Relaxed structures: MnCo2Ge

In MnCo2Ge, one Ge atom in 8 was replaced by Fe or Ni. All runs used one cell of 32 atoms, in which the atoms and the lattice relaxed.

Fe substituting for Ge in MnCo2Ge (Fm-3m), 1 in 8, spin-polarized, relaxed in r2SCAN:
{"group": "Fm-3m", "cell": {"a": 11.371}, "sites": [["Co", "32f", 0.1239, 0.1239, 0.3761], ["Co", "32f", 0.1252, 0.1252, 0.1252], ["Fe", "4b", 0, 0, 0.5], ["Ge", "4a", 0, 0, 0], ["Ge", "24d", 0, 0.25, 0.25], ["Mn", "8c", 0.25, 0.25, 0.25], ["Mn", "24e", 0, 0, 0.2502]]}

Fe substituting for Ge in MnCo2Ge (Fm-3m), 1 in 8, spin-polarized, relaxed in PBEsol:
{"group": "Fm-3m", "cell": {"a": 11.303}, "sites": [["Co", "32f", 0.1237, 0.1237, 0.3763], ["Co", "32f", 0.1252, 0.1252, 0.1252], ["Fe", "4b", 0, 0, 0.5], ["Ge", "4a", 0, 0, 0], ["Ge", "24d", 0, 0.25, 0.25], ["Mn", "8c", 0.25, 0.25, 0.25], ["Mn", "24e", 0, 0, 0.2503]]}

Ni substituting for Ge in MnCo2Ge (Fm-3m), 1 in 8, spin-polarized, relaxed in r2SCAN:
{"group": "Fm-3m", "cell": {"a": 11.36}, "sites": [["Co", "32f", 0.1242, 0.1242, 0.3758], ["Co", "32f", 0.1251, 0.1251, 0.1251], ["Ge", "4a", 0, 0, 0], ["Ge", "24d", 0, 0.25, 0.25], ["Mn", "8c", 0.25, 0.25, 0.25], ["Mn", "24e", 0, 0, 0.2515], ["Ni", "4b", 0, 0, 0.5]]}

Ni substituting for Ge in MnCo2Ge (Fm-3m), 1 in 8, spin-polarized, relaxed in PBEsol:
{"group": "Fm-3m", "cell": {"a": 11.264}, "sites": [["Co", "32f", 0.1246, 0.1246, 0.1246], ["Co", "32f", 0.1266, 0.1266, 0.3734], ["Ge", "4a", 0, 0, 0], ["Ge", "24d", 0, 0.25, 0.25], ["Mn", "8c", 0.25, 0.25, 0.25], ["Mn", "24e", 0, 0, 0.2553], ["Ni", "4b", 0, 0, 0.5]]}
